Relaxed structures: Sb2Se2Te

In Sb2Se2Te, one Sb atom in 14 was replaced by Er or Lu. All runs used one cell of 35 atoms, in which the atoms and the lattice relaxed.

Sb2Se2Te (R-3m), relaxed in optB88-vdW (CP2K):
{"group": "R-3m", "cell": {"a": 4.228, "c": 29.353}, "sites": [["Sb", "6c", 0, 0, 0.4052], ["Se", "6c", 0, 0, 0.2096], ["Te", "3a", 0, 0, 0]]}

Lu substituting for Sb in Sb2Se2Te (R-3m), 1 in 14, relaxed in r2SCAN+D3(BJ) (our DFT code) (doubtful):
{"group": "R3", "cell": {"a": 10.889, "c": 29.586}, "sites": [["Lu", "3a", 0, 0, 0.4558], ["Sb", "3a", 0, 0, 0.259], ["Sb", "9b", 0.0473, 0.8088, 0.1205], ["Sb", "9b", 0.0497, 0.8112, 0.9259], ["Sb", "9b", 0.1428, 0.4263, 0.454], ["Sb", "9b", 0.1429, 0.4274, 0.2611], ["Se", "3a", 0, 0, 0.0703], ["Se", "3a", 0, 0, 0.645], ["Se", "9b", 0.0466, 0.8082, 0.7368], ["Se", "9b", 0.0509, 0.811, 0.3102], ["Se", "9b", 0.1409, 0.4285, 0.643], ["Se", "9b", 0.1439, 0.4307, 0.0726], ["Te", "3a", 0, 0, 0.8581], ["Te", "9b", 0.0467, 0.8119, 0.5222], ["Te", "9b", 0.1422, 0.4288, 0.8576]]}

Lu substituting for Sb in Sb2Se2Te (R-3m), 1 in 14, relaxed in rVV10 (our DFT code):
{"group": "R3", "cell": {"a": 11.16, "c": 29.323}, "sites": [["Lu", "3a", 0, 0, 0.6885], ["Sb", "3a", 0, 0, 0.8815], ["Sb", "9b", 0.0485, 0.2393, 0.5466], ["Sb", "9b", 0.0495, 0.2402, 0.3576], ["Sb", "9b", 0.142, 0.7141, 0.6911], ["Sb", "9b", 0.1442, 0.7157, 0.8814], ["Se", "3a", 0, 0, 0.076], ["Se", "3a", 0, 0, 0.4947], ["Se", "9b", 0.0465, 0.2376, 0.1632], ["Se", "9b", 0.0466, 0.2333, 0.7399], ["Se", "9b", 0.1425, 0.7141, 0.0762], ["Se", "9b", 0.1436, 0.7164, 0.4959], ["Te", "3a", 0, 0, 0.2852], ["Te", "9b", 0.047, 0.2379, 0.9522], ["Te", "9b", 0.146, 0.713, 0.2873]]}

Lu substituting for Sb in Sb2Se2Te (R-3m), 1 in 14, relaxed in optB88-vdW (CP2K):
{"group": "R3", "cell": {"a": 11.17, "c": 29.484}, "sites": [["Lu", "3a", 0, 0, 0.9734], ["Sb", "3a", 0, 0, 0.1677], ["Sb", "9b", 0.0487, 0.2398, 0.8322], ["Sb", "9b", 0.0507, 0.2411, 0.6432], ["Sb", "9b", 0.1417, 0.7144, 0.9768], ["Sb", "9b", 0.1439, 0.7158, 0.1675], ["Se", "3a", 0, 0, 0.3616], ["Se", "3a", 0, 0, 0.7804], ["Se", "9b", 0.0456, 0.2376, 0.4491], ["Se", "9b", 0.0458, 0.231, 0.025], ["Se", "9b", 0.1417, 0.7135, 0.3617], ["Se", "9b", 0.1437, 0.7167, 0.7819], ["Te", "3a", 0, 0, 0.5708], ["Te", "9b", 0.0472, 0.2379, 0.2377], ["Te", "9b", 0.1465, 0.7129, 0.5736]]}
